Computed properties of Ru4Co5Ir3 (C2)

This crystal was built from RuCo2 (Immm; itself made from Co by substitution) by replacing 37.5% of the Co by Ir in an ordered pattern.

How was it computed?
The geometry is from r2SCAN (our DFT code, 500 eV cutoff) under symmetry constraints. Single-point runs followed with the hybrid HSE06 (our DFT code). Values from PBEsol (our DFT code) follow a separate relaxation.

Computing times, on virtual CPUs of a shared AMD EPYC server
Method | k-points | One run
r2SCAN (our DFT code) | 7×6×6 | 4 min on 1 CPU
r2SCAN (VASP) | 7×6×6 | not given
PBEsol (our DFT code) | 7×6×6 | 2.5 min on 1 CPU
TM (VASP) | 7×6×6 | not given
r2SCAN+rVV10 (our DFT code) | 7×6×6 | 88 s on 2 CPUs
HSE06 (our DFT code) | 7×6×6 | 3.6 min on 8 CPUs
One run is the wall time to compute the 12-atom cell from scratch, at fixed geometry with those k-points, plus any analysis of its bands, orbitals and charges, which differs between methods.

The properties listed below are for a state with no moment on Co. HSE06 tends to make a metal's bands too wide and its moments too large, so a GGA is often nearer to measurement. The density of states is a broadened average over interpolated bands, and can be 20% or more from the value at the Fermi level itself. A review of the runs doubts the formation energy from r2SCAN (our DFT code), r2SCAN+rVV10 (our DFT code) and HSE06 (our DFT code), as a missing or small moment may come from starting with too little spin, or none.

Where are the atoms?
The crystal is monoclinic (C2). Its primitive cell in extended XYZ format, in Å:
12
Lattice="-2.609 3.6493 0 3.9132 1.8243 -3.8821 -3.9132 -1.8243 -3.8821" pbc="T T T"
Ir 0 0 -2.574
Ir -2.646 -0.007 -2.572
Ir 0.037 3.657 -2.572
Co -1.305 1.825 -6.475
Co -1.305 1.825 -1.262
Co -0.018 3.629 -5.171
Co 0 0 -5.172
Co -2.591 0.02 -5.171
Ru 0 0 -0.005
Ru 1.318 1.842 -3.888
Ru -1.305 1.825 -3.954
Ru -3.927 1.808 -3.888

What does the calculation predict?
Method | Formation energy (eV/atom) | Volume per atom (Å³) | Density of states within 0.4 eV of E_F (states/eV per atom)
r2SCAN | 0.181 | 12.32 | 1.19
HSE06 | n/a | n/a | 0.72
PBEsol | 0.053 | 12.19 | 1.25

It has no band gap in r2SCAN, and the states at the Fermi level are mainly Co d and Ru d. It has none in HSE06 either.

What is known of its stability?
At 0 K, the machine-learned potential MACE-MPA-0 finds no imaginary vibration in a supercell of 24 atoms. In r2SCAN it is unstable against its elements.